Relaxed structures: BeZn2S2Se

Films of BeZn2S2Se with (11-20) faces were cut to different thicknesses. Each has the bulk's composition, and bare surfaces. Indices refer to the conventional cell of the ordered crystal (P3m1). The in-plane lattice was held at the bulk's, and all atoms relaxed.

BeZn2S2Se (P3m1), relaxed in r2SCAN (VASP):
{"group": "P3m1", "cell": {"a": 3.756, "c": 9.27}, "sites": [["Be", "1b", "1/3", "2/3", 0.3413], ["S", "1a", 0, 0, 0.7469], ["S", "1c", "2/3", "1/3", 0.4065], ["Se", "1b", "1/3", "2/3", 0.1017], ["Zn", "1a", 0, 0, 0.9958], ["Zn", "1c", "2/3", "1/3", 0.6579]]}

The (11-20) surface of BeZn2S2Se (P3m1), 3.7 Å film, relaxed in r2SCAN (VASP):
12
Lattice="9.2706 0 0 0 6.5059 0 0 0 14.8674" pbc="T T F"
Se 8.26 1.156 6.162
S 2.175 3.514 6.319
S 5.426 5.598 6.719
Be 6.321 0.887 7.108
Zn 0.078 3.069 7.089
Zn 3.234 5.294 7.228
Zn 3.234 2.041 7.639
Be 6.321 4.14 7.759
Zn 0.078 6.322 7.779
S 5.426 2.345 8.148
S 2.175 0.261 8.548
Se 8.26 4.409 8.705

The (11-20) surface of BeZn2S2Se (P3m1), 3.7 Å film, relaxed in PBEsol (VASP):
12
Lattice="9.2231 0 0 0 6.4686 0 0 0 14.8674" pbc="T T F"
Se 8.217 1.15 6.154
S 2.166 3.492 6.306
S 5.398 5.563 6.699
Be 6.291 0.879 7.118
Zn 0.075 3.06 7.083
Zn 3.216 5.261 7.236
Zn 3.216 2.027 7.632
Be 6.291 4.113 7.749
Zn 0.075 6.295 7.784
S 5.398 2.329 8.169
S 2.166 0.258 8.561
Se 8.217 4.385 8.714

The (11-20) surface of BeZn2S2Se (P3m1), 5.6 Å film, relaxed in r2SCAN (VASP):
18
Lattice="9.2706 0 0 0 6.5059 0 0 0 16.7348" pbc="T T F"
Se 8.266 1.06 6.199
S 2.366 3.274 6.336
S 5.483 5.536 6.609
Zn 0.15 3.058 6.728
Zn 3.251 5.272 6.864
Be 6.248 0.9 6.979
S 2.184 0.15 8.367
Zn 9.094 0.209 8.367
Zn 3.075 2.316 8.367
S 5.464 2.265 8.367
Se 8.325 4.42 8.367
Be 6.082 4.489 8.367
Be 6.248 0.9 9.756
Zn 3.251 5.272 9.871
Zn 0.15 3.058 10.007
S 5.483 5.536 10.126
S 2.366 3.274 10.398
Se 8.266 1.06 10.536

The (11-20) surface of BeZn2S2Se (P3m1), 5.6 Å film, relaxed in PBEsol (VASP):
18
Lattice="9.2231 0 0 0 6.4686 0 0 0 16.7348" pbc="T T F"
Se 8.224 1.043 6.196
S 2.362 3.249 6.335
S 5.462 5.502 6.612
Zn 0.156 3.032 6.747
Zn 3.238 5.238 6.891
Be 6.219 0.899 7.004
S 2.162 0.159 8.367
Zn 9.032 0.222 8.367
Zn 3.052 2.312 8.367
S 5.431 2.274 8.367
Se 8.275 4.399 8.367
Be 6.041 4.459 8.367
Be 6.219 0.899 9.73
Zn 3.238 5.238 9.844
Zn 0.156 3.032 9.988
S 5.462 5.502 10.123
S 2.362 3.249 10.399
Se 8.224 1.043 10.539

The (11-20) surface of BeZn2S2Se (P3m1), 7.5 Å film, relaxed in r2SCAN (VASP):
24
Lattice="9.2706 0 0 0 6.5059 0 0 0 18.6022" pbc="T T F"
Se 8.241 1.068 6.113
S 2.35 3.283 6.279
S 5.498 5.521 6.699
Zn 0.153 3.012 6.771
Zn 3.278 5.212 6.972
Be 6.288 0.878 7.068
Zn 9.192 0.125 8.137
Zn 3.102 2.267 8.212
S 2.247 0.113 8.416
S 5.468 2.245 8.397
Be 6.102 4.421 8.363
Se 8.339 4.386 8.387
Se 8.339 1.133 10.215
Be 6.102 1.168 10.239
S 2.247 3.366 10.186
S 5.468 5.498 10.205
Zn 3.102 5.52 10.39
Zn 9.192 3.378 10.465
Be 6.288 4.131 11.534
Zn 3.278 1.959 11.63
Zn 0.153 6.264 11.831
S 5.498 2.268 11.903
S 2.35 0.03 12.323
Se 8.241 4.321 12.489

The (11-20) surface of BeZn2S2Se (P3m1), 7.5 Å film, relaxed in PBEsol (VASP):
24
Lattice="9.2231 0 0 0 6.4686 0 0 0 18.6022" pbc="T T F"
Se 8.196 1.056 6.11
S 2.342 3.257 6.283
S 5.484 5.482 6.705
Zn 0.153 2.99 6.792
Zn 3.272 5.173 6.994
Be 6.263 0.872 7.101
Zn 9.143 0.135 8.135
Zn 3.078 2.262 8.223
S 2.233 0.114 8.42
S 5.436 2.243 8.412
Be 6.061 4.393 8.38
Se 8.29 4.365 8.399
Se 8.29 1.131 10.203
Be 6.061 1.159 10.222
S 2.233 3.348 10.182
S 5.436 5.478 10.19
Zn 3.078 5.497 10.38
Zn 9.143 3.369 10.467
Be 6.263 4.106 11.502
Zn 3.272 1.939 11.608
Zn 0.153 6.224 11.811
S 5.484 2.248 11.898
S 2.342 0.023 12.32
Se 8.196 4.291 12.492
